Crystal record: La3Fe2Sn7 (Cmmm)

This crystal was derived from La3Co2Sn7 (Cmmm) by replacing Co by Fe.

How was it computed?
We optimised the atoms and lattice with plane-wave PBEsol in VASP, keeping the symmetry. We then ran r2SCAN (VASP) on the result. For comparison we relaxed it with the machine-learned potential SevenNet-l3i5.

Computing times, on virtual CPUs of a shared AMD EPYC server
Method | k-points | One run
PBEsol (VASP) | 7×7×7 | 8.6 min on 16 CPUs
r2SCAN (VASP) | 7×7×7 | 35 min on 16 CPUs
SevenNet-l3i5 | n/a | under 1 s on 1 CPU
One run is the wall time to compute the 12-atom cell from scratch, at fixed geometry with those k-points, plus any analysis of its bands, orbitals and charges, which differs between methods.

The density of states is a broadened average over interpolated bands, and can be 20% or more from the value at the Fermi level itself. The spins were started parallel, and another order may lie lower.

Where are the atoms?
{"space_group": "Cmmm (No. 65)", "abc_angstrom": [4.611, 27.264, 4.617], "angles": [90, 90, 90], "sites": [["Fe", "4i", 0, 0.1258, 0], ["Sn", "2c", 0, 0.5, 0.5], ["Sn", "4i", 0, 0.2168, 0], ["Sn", "4i", 0, 0.4096, 0], ["Sn", "4j", 0, 0.0907, 0.5], ["La", "2a", 0, 0, 0], ["La", "4j", 0, 0.3154, 0.5]]}

What does the calculation predict?
Formation energy (eV/atom): PBEsol gives −0.557, SevenNet-l3i5 gives −0.504
Spin moment per atom (μB): PBEsol gives 0.17, r2SCAN gives 0.32
Volume per atom (Å³): PBEsol gives 24.19, SevenNet-l3i5 gives 25.59
Density of states within 0.4 eV of E_F (states/eV per atom): PBEsol gives 0.74, r2SCAN gives 0.58

It has no band gap in PBEsol.

What is known of its stability?
At 0 K, SevenNet-l3i5 finds a vibration that is very soft or unstable.